Relaxed structures: SnS

Films of SnS with (010) faces were cut to different thicknesses. Each has the bulk's composition, and bare surfaces. The in-plane lattice was held at the bulk's, and all atoms relaxed.

The (010) surface of SnS (Pnma), 4.0 Å film, relaxed in PBE (GPAW):
8
Lattice="4.4375 0 0 0 11.4657 0 0 0 15.0132" pbc="T T F"
S 2.219 1.713 6.601
S 0 7.445 6.601
Sn 2.218 4.255 6.878
Sn 0 9.988 6.878
Sn 0 1.478 8.135
Sn 2.219 7.211 8.135
S 0 4.02 8.412
S 2.219 9.753 8.412

The (010) surface of SnS (Pnma), 8.1 Å film, relaxed in PBE (GPAW):
16
Lattice="4.4375 0 0 0 11.4657 0 0 0 19.0396" pbc="T T F"
S 2.22 1.652 6.554
S 4.436 7.385 6.554
Sn 2.221 4.162 6.772
Sn 4.435 9.895 6.772
Sn 0.003 1.407 8.172
Sn 2.215 7.14 8.172
S 0.001 4.001 8.384
S 2.218 9.734 8.384
S 2.22 1.732 10.655
S 4.437 7.465 10.655
Sn 2.222 4.326 10.868
Sn 4.434 10.059 10.868
Sn 0.002 1.571 12.268
Sn 2.217 7.303 12.268
S 0.002 4.081 12.485
S 2.217 9.814 12.485

The (010) surface of SnS (Pnma), 10.1 Å film, relaxed in PBE (GPAW):
20
Lattice="4.4375 0 0 0 11.4657 0 0 0 21.0527" pbc="T T F"
S 2.328 1.721 6.595
S 4.328 7.454 6.595
Sn 2.421 4.189 6.711
Sn 4.235 9.922 6.711
Sn 0.488 1.431 8.408
S 0.071 4.085 8.438
Sn 1.731 7.163 8.408
S 2.147 9.818 8.438
S 2.242 1.807 10.526
Sn 2.71 4.323 10.526
S 4.414 7.539 10.526
Sn 3.946 10.056 10.526
Sn 0.488 1.431 12.645
S 0.071 4.085 12.615
Sn 1.731 7.163 12.645
S 2.147 9.818 12.615
Sn 2.421 4.189 14.342
Sn 4.235 9.922 14.342
S 2.328 1.721 14.458
S 4.328 7.454 14.458
